Relaxed structures: Bi2Se3

Sheets with different numbers of (0001) layers were taken from layered Bi2Se3, stacked as in the bulk. Each sheet stands free in vacuum, and its atoms and in-plane lattice relaxed.

A sheet of Bi2Se3 (R-3m), 1 layer, relaxed in LDA (CP2K):
5
Lattice="4.083 0 0 -2.0415 3.536 0 0 0 19.9906" pbc="T T F"
Se 0 2.357 6.519
Bi 2.041 1.179 8.089
Se 0 0 9.995
Bi 0 2.357 11.901
Se 2.041 1.179 13.471

A sheet of Bi2Se3 (R-3m), 2 layers, relaxed in LDA (CP2K):
10
Lattice="4.0985 0 0 -2.0493 3.5494 0 0 0 29.4647" pbc="T T F"
Se 0 2.366 6.606
Bi 2.049 1.183 8.164
Se 0 0 10.069
Bi 0 2.366 11.965
Se 2.049 1.183 13.549
Se 0 0 15.916
Bi 0 2.366 17.5
Se 2.049 1.183 19.396
Bi 0 0 21.3
Se 0 2.366 22.859

A sheet of Bi2Se3 (R-3m), 3 layers, relaxed in r2SCAN+D3(BJ) (VASP):
15
Lattice="4.1388 0 0 -2.0694 3.5843 0 0 0 38.9388" pbc="T T F"
Se 0 2.39 6.221
Bi 2.069 1.195 7.774
Se 0 0 9.714
Bi 0 2.39 11.647
Se 2.069 1.195 13.205
Se 0 0 15.981
Bi 0 2.39 17.536
Se 2.069 1.195 19.469
Bi 0 0 21.403
Se 0 2.39 22.958
Se 2.069 1.195 25.734
Bi 0 0 27.291
Se 0 2.39 29.224
Bi 2.069 1.195 31.165
Se 0 0 32.718

A sheet of Bi2Se3 (R-3m), 3 layers, relaxed in LDA (CP2K):
15
Lattice="4.1041 0 0 -2.0521 3.5543 0 0 0 38.9388" pbc="T T F"
Se 0 2.37 6.697
Bi 2.052 1.185 8.252
Se 0 0 10.155
Bi 0 2.37 12.047
Se 2.052 1.185 13.629
Se 0 0 15.992
Bi 0 2.37 17.57
Se 2.052 1.185 19.469
Bi 0 0 21.369
Se 0 2.37 22.946
Se 2.052 1.185 25.31
Bi 0 0 26.892
Se 0 2.37 28.784
Bi 2.052 1.185 30.687
Se 0 0 32.242
